Relaxed structures: ScAs

In ScAs, a fraction x of the As atoms was replaced by P. Every composition used one cell of 8 atoms with 4 of these sites, and the atoms and the lattice relaxed.

ScAs (Fm-3m), relaxed in LDA (VASP):
{"group": "Fm-3m", "cell": {"a": 5.366}, "sites": [["As", "4b", 0, 0, 0.5], ["Sc", "4a", 0, 0, 0]]}

Sc4As3P (Pm-3m), relaxed in LDA (CP2K):
{"group": "Pm-3m", "cell": {"a": 5.323}, "sites": [["As", "3d", 0, 0, 0.5], ["P", "1b", 0.5, 0.5, 0.5], ["Sc", "1a", 0, 0, 0], ["Sc", "3c", 0, 0.5, 0.5]]}

Sc2AsP (P4/mmm), relaxed in PBEsol (Quantum ESPRESSO):
{"group": "P4/mmm", "cell": {"a": 3.77, "c": 5.331}, "sites": [["As", "1c", 0.5, 0.5, 0], ["P", "1b", 0, 0, 0.5], ["Sc", "1a", 0, 0, 0], ["Sc", "1d", 0.5, 0.5, 0.5]]}

Sc2AsP (P4/mmm), relaxed in LDA (VASP):
{"group": "P4/mmm", "cell": {"a": 3.74, "c": 5.289}, "sites": [["As", "1c", 0.5, 0.5, 0], ["P", "1b", 0, 0, 0.5], ["Sc", "1a", 0, 0, 0], ["Sc", "1d", 0.5, 0.5, 0.5]]}

Sc4AsP3 (Pm-3m), relaxed in LDA (CP2K):
{"group": "Pm-3m", "cell": {"a": 5.245}, "sites": [["As", "1a", 0, 0, 0], ["P", "3c", 0, 0.5, 0.5], ["Sc", "1b", 0.5, 0.5, 0.5], ["Sc", "3d", 0, 0, 0.5]]}
